Relaxed structures: Th2Zn

In Th2Zn, a fraction x of the Th atoms was replaced by La. Every composition used one cell of 6 atoms with 4 of these sites, and the atoms and the lattice relaxed.

LaTh3Zn2 (Fmm2), relaxed in PBEsol:
{"group": "Fmm2", "cell": {"a": 5.432, "b": 10.69, "c": 10.707}, "sites": [["La", "4a", 0, 0, 0.8447], ["Th", "4a", 0, 0, 0.156], ["Th", "8c", 0, 0.1591, 0.5008], ["Zn", "8b", 0.25, 0.25, 0.2488]]}

LaThZn (Ima2), relaxed in PBEsol:
{"group": "Ima2", "cell": {"a": 5.261, "b": 7.717, "c": 7.728}, "sites": [["La", "4b", 0.25, 0.655, 0.0953], ["Th", "4b", 0.25, 0.1555, 0.9081], ["Zn", "4a", 0, 0, 0.2466]]}

La3ThZn2 (Fmm2), relaxed in PBEsol:
{"group": "Fmm2", "cell": {"a": 5.124, "b": 11.124, "c": 11.175}, "sites": [["La", "4a", 0, 0, 0.6536], ["La", "8c", 0, 0.1533, 0.9994], ["Th", "4a", 0, 0, 0.3432], ["Zn", "8b", 0.25, 0.25, 0.2522]]}

La2Zn (I4/mcm), relaxed in PBEsol:
{"group": "I4/mcm", "cell": {"a": 8.025, "c": 5.022}, "sites": [["La", "8h", 0.1541, 0.3459, 0], ["Zn", "4a", 0, 0, 0.25]]}
